Relaxed structures: BaO

Biaxial strain was applied to BaO in the (001) plane. Positive strain is tensile. The atoms and the rest of the lattice relaxed, so that the only stress is the imposed one.

BaO (Fm-3m), relaxed in optB88-vdW (CP2K):
{"group": "Fm-3m", "cell": {"a": 5.613}, "sites": [["Ba", "4a", 0, 0, 0], ["O", "4b", 0, 0, 0.5]]}

BaO (Fm-3m), -2.4% biaxial strain in the (001) plane, relaxed in r2SCAN (our DFT code):
{"group": "I4/mmm", "cell": {"a": 3.826, "c": 5.648}, "sites": [["Ba", "2a", 0, 0, 0], ["O", "2b", 0, 0, 0.5]]}

BaO (Fm-3m), -2.4% biaxial strain in the (001) plane, relaxed in PBEsol (our DFT code):
{"group": "I4/mmm", "cell": {"a": 3.789, "c": 5.593}, "sites": [["Ba", "2a", 0, 0, 0], ["O", "2b", 0, 0, 0.5]]}

BaO (Fm-3m), -2.4% biaxial strain in the (001) plane, relaxed in LDA (Quantum ESPRESSO):
{"group": "I4/mmm", "cell": {"a": 3.767, "c": 5.55}, "sites": [["Ba", "2a", 0, 0, 0], ["O", "2b", 0, 0, 0.5]]}

BaO (Fm-3m), -2.4% biaxial strain in the (001) plane, relaxed in r2SCAN+D4 (VASP):
{"group": "I4/mmm", "cell": {"a": 3.816, "c": 5.63}, "sites": [["Ba", "2a", 0, 0, 0], ["O", "2b", 0, 0, 0.5]]}

BaO (Fm-3m), -2.4% biaxial strain in the (001) plane, relaxed in optB88-vdW (CP2K):
{"group": "I4/mmm", "cell": {"a": 3.874, "c": 5.697}, "sites": [["Ba", "2a", 0, 0, 0], ["O", "2b", 0, 0, 0.5]]}

BaO (Fm-3m), -1.2% biaxial strain in the (001) plane, relaxed in r2SCAN (our DFT code):
{"group": "I4/mmm", "cell": {"a": 3.873, "c": 5.594}, "sites": [["Ba", "2a", 0, 0, 0], ["O", "2b", 0, 0, 0.5]]}

BaO (Fm-3m), -1.2% biaxial strain in the (001) plane, relaxed in PBEsol (our DFT code):
{"group": "I4/mmm", "cell": {"a": 3.835, "c": 5.539}, "sites": [["Ba", "2a", 0, 0, 0], ["O", "2b", 0, 0, 0.5]]}

BaO (Fm-3m), -1.2% biaxial strain in the (001) plane, relaxed in LDA (Quantum ESPRESSO):
{"group": "I4/mmm", "cell": {"a": 3.813, "c": 5.503}, "sites": [["Ba", "2a", 0, 0, 0], ["O", "2b", 0, 0, 0.5]]}

BaO (Fm-3m), -1.2% biaxial strain in the (001) plane, relaxed in r2SCAN+D4 (VASP):
{"group": "I4/mmm", "cell": {"a": 3.863, "c": 5.578}, "sites": [["Ba", "2a", 0, 0, 0], ["O", "2b", 0, 0, 0.5]]}

BaO (Fm-3m), -1.2% biaxial strain in the (001) plane, relaxed in optB88-vdW (CP2K):
{"group": "I4/mmm", "cell": {"a": 3.921, "c": 5.654}, "sites": [["Ba", "2a", 0, 0, 0], ["O", "2b", 0, 0, 0.5]]}

BaO (Fm-3m), +1.2% biaxial strain in the (001) plane, relaxed in r2SCAN (our DFT code):
{"group": "I4/mmm", "cell": {"a": 3.967, "c": 5.497}, "sites": [["Ba", "2a", 0, 0, 0], ["O", "2b", 0, 0, 0.5]]}

BaO (Fm-3m), +1.2% biaxial strain in the (001) plane, relaxed in PBEsol (our DFT code):
{"group": "I4/mmm", "cell": {"a": 3.928, "c": 5.443}, "sites": [["Ba", "2a", 0, 0, 0], ["O", "2b", 0, 0, 0.5]]}

BaO (Fm-3m), +1.2% biaxial strain in the (001) plane, relaxed in LDA (Quantum ESPRESSO):
{"group": "I4/mmm", "cell": {"a": 3.906, "c": 5.416}, "sites": [["Ba", "2a", 0, 0, 0], ["O", "2b", 0, 0, 0.5]]}

BaO (Fm-3m), +1.2% biaxial strain in the (001) plane, relaxed in r2SCAN+D4 (VASP):
{"group": "I4/mmm", "cell": {"a": 3.957, "c": 5.484}, "sites": [["Ba", "2a", 0, 0, 0], ["O", "2b", 0, 0, 0.5]]}

BaO (Fm-3m), +1.2% biaxial strain in the (001) plane, relaxed in optB88-vdW (CP2K):
{"group": "I4/mmm", "cell": {"a": 4.016, "c": 5.574}, "sites": [["Ba", "2a", 0, 0, 0], ["O", "2b", 0, 0, 0.5]]}

BaO (Fm-3m), +2.4% biaxial strain in the (001) plane, relaxed in r2SCAN (our DFT code):
{"group": "I4/mmm", "cell": {"a": 4.015, "c": 5.453}, "sites": [["Ba", "2a", 0, 0, 0], ["O", "2b", 0, 0, 0.5]]}

BaO (Fm-3m), +2.4% biaxial strain in the (001) plane, relaxed in PBEsol (our DFT code):
{"group": "I4/mmm", "cell": {"a": 3.975, "c": 5.4}, "sites": [["Ba", "2a", 0, 0, 0], ["O", "2b", 0, 0, 0.5]]}

BaO (Fm-3m), +2.4% biaxial strain in the (001) plane, relaxed in LDA (Quantum ESPRESSO):
{"group": "I4/mmm", "cell": {"a": 3.952, "c": 5.377}, "sites": [["Ba", "2a", 0, 0, 0], ["O", "2b", 0, 0, 0.5]]}

BaO (Fm-3m), +2.4% biaxial strain in the (001) plane, relaxed in r2SCAN+D4 (VASP):
{"group": "I4/mmm", "cell": {"a": 4.004, "c": 5.44}, "sites": [["Ba", "2a", 0, 0, 0], ["O", "2b", 0, 0, 0.5]]}

BaO (Fm-3m), +2.4% biaxial strain in the (001) plane, relaxed in optB88-vdW (CP2K):
{"group": "I4/mmm", "cell": {"a": 4.064, "c": 5.538}, "sites": [["Ba", "2a", 0, 0, 0], ["O", "2b", 0, 0, 0.5]]}

BaO (Fm-3m), +2.4% biaxial strain in the (001) plane, other dimensions held, relaxed in r2SCAN (our DFT code):
{"group": "I4/mmm", "cell": {"a": 4.015, "c": 5.544}, "sites": [["Ba", "2a", 0, 0, 0], ["O", "2b", 0, 0, 0.5]]}

BaO (Fm-3m), +2.4% biaxial strain in the (001) plane, other dimensions held, relaxed in PBEsol (our DFT code):
{"group": "I4/mmm", "cell": {"a": 3.975, "c": 5.49}, "sites": [["Ba", "2a", 0, 0, 0], ["O", "2b", 0, 0, 0.5]]}

BaO (Fm-3m), +2.4% biaxial strain in the (001) plane, other dimensions held, relaxed in LDA (Quantum ESPRESSO):
{"group": "I4/mmm", "cell": {"a": 3.952, "c": 5.458}, "sites": [["Ba", "2a", 0, 0, 0], ["O", "2b", 0, 0, 0.5]]}

BaO (Fm-3m), +2.4% biaxial strain in the (001) plane, other dimensions held, relaxed in r2SCAN+D4 (VASP):
{"group": "I4/mmm", "cell": {"a": 4.004, "c": 5.53}, "sites": [["Ba", "2a", 0, 0, 0], ["O", "2b", 0, 0, 0.5]]}

BaO (Fm-3m), +2.4% biaxial strain in the (001) plane, other dimensions held, relaxed in optB88-vdW (CP2K):
{"group": "I4/mmm", "cell": {"a": 4.064, "c": 5.613}, "sites": [["Ba", "2a", 0, 0, 0], ["O", "2b", 0, 0, 0.5]]}
